Relaxed structures: Sc2Ge2S5

In Sc2Ge2S5, one Sc atom in 8 was replaced by Mg, Ti or Zr. All runs used one cell of 36 atoms, in which the atoms and the lattice relaxed.

Mg substituting for Sc in Sc2Ge2S5 (P-3m1), 1 in 8, relaxed in rev-vdW-DF2 (VASP):
{"group": "P3m1", "cell": {"a": 7.507, "c": 15.218}, "sites": [["Ge", "1b", "1/3", "2/3", 0.099], ["Ge", "1c", "2/3", "1/3", 0.8866], ["Ge", "3d", 0.1663, 0.3325, 0.896], ["Ge", "3d", 0.3336, 0.1668, 0.1046], ["Mg", "1a", 0, 0, 0.6573], ["S", "1a", 0, 0, 0.0014], ["S", "1b", "1/3", "2/3", 0.401], ["S", "1b", "1/3", "2/3", 0.7929], ["S", "1c", "2/3", "1/3", 0.2107], ["S", "1c", "2/3", "1/3", 0.601], ["S", "3d", 0.0027, 0.5013, 0.0027], ["S", "3d", 0.1659, 0.3318, 0.2117], ["S", "3d", 0.1724, 0.3447, 0.5996], ["S", "3d", 0.3338, 0.1669, 0.4007], ["S", "3d", 0.3407, 0.1704, 0.7939], ["Sc", "1a", 0, 0, 0.3213], ["Sc", "3d", 0.0007, 0.5003, 0.3219], ["Sc", "3d", 0.0018, 0.5009, 0.6785]]}

Ti substituting for Sc in Sc2Ge2S5 (P-3m1), 1 in 8, spin-polarized, relaxed in rev-vdW-DF2 (VASP):
{"group": "P3m1", "cell": {"a": 7.487, "c": 15.15}, "sites": [["Ge", "1b", "1/3", "2/3", 0.1055], ["Ge", "1c", "2/3", "1/3", 0.8957], ["Ge", "3d", 0.166, 0.332, 0.8945], ["Ge", "3d", 0.3341, 0.1671, 0.1036], ["S", "1a", 0, 0, 0.9992], ["S", "1b", "1/3", "2/3", 0.4024], ["S", "1b", "1/3", "2/3", 0.7883], ["S", "1c", "2/3", "1/3", 0.2103], ["S", "1c", "2/3", "1/3", 0.5978], ["S", "3d", 0.16, 0.32, 0.601], ["S", "3d", 0.167, 0.334, 0.2101], ["S", "3d", 0.3274, 0.1637, 0.7881], ["S", "3d", 0.3331, 0.1666, 0.4019], ["S", "3d", 0.5008, 0.0015, 0.999], ["Sc", "1a", 0, 0, 0.3222], ["Sc", "3d", 0.0001, 0.5001, 0.3223], ["Sc", "3d", 0.5007, 0.0015, 0.6784], ["Ti", "1a", 0, 0, 0.6818]]}

Zr substituting for Sc in Sc2Ge2S5 (P-3m1), 1 in 8, spin-polarized, relaxed in rev-vdW-DF2 (VASP):
{"group": "P3m1", "cell": {"a": 7.524, "c": 15.176}, "sites": [["Ge", "1b", "1/3", "2/3", 0.104], ["Ge", "1c", "2/3", "1/3", 0.8948], ["Ge", "3d", 0.1675, 0.335, 0.8976], ["Ge", "3d", 0.3321, 0.1661, 0.1049], ["S", "1a", 0, 0, 0.0005], ["S", "1b", "1/3", "2/3", 0.3998], ["S", "1b", "1/3", "2/3", 0.7896], ["S", "1c", "2/3", "1/3", 0.2098], ["S", "1c", "2/3", "1/3", 0.5996], ["S", "3d", 0.0005, 0.5002, 0.9992], ["S", "3d", 0.1662, 0.3325, 0.2092], ["S", "3d", 0.1668, 0.3335, 0.5979], ["S", "3d", 0.3313, 0.1657, 0.7897], ["S", "3d", 0.3333, 0.1667, 0.4001], ["Sc", "1a", 0, 0, 0.3211], ["Sc", "3d", 0.5002, 0.0005, 0.3212], ["Sc", "3d", 0.5015, 0.0029, 0.681], ["Zr", "1a", 0, 0, 0.6788]]}
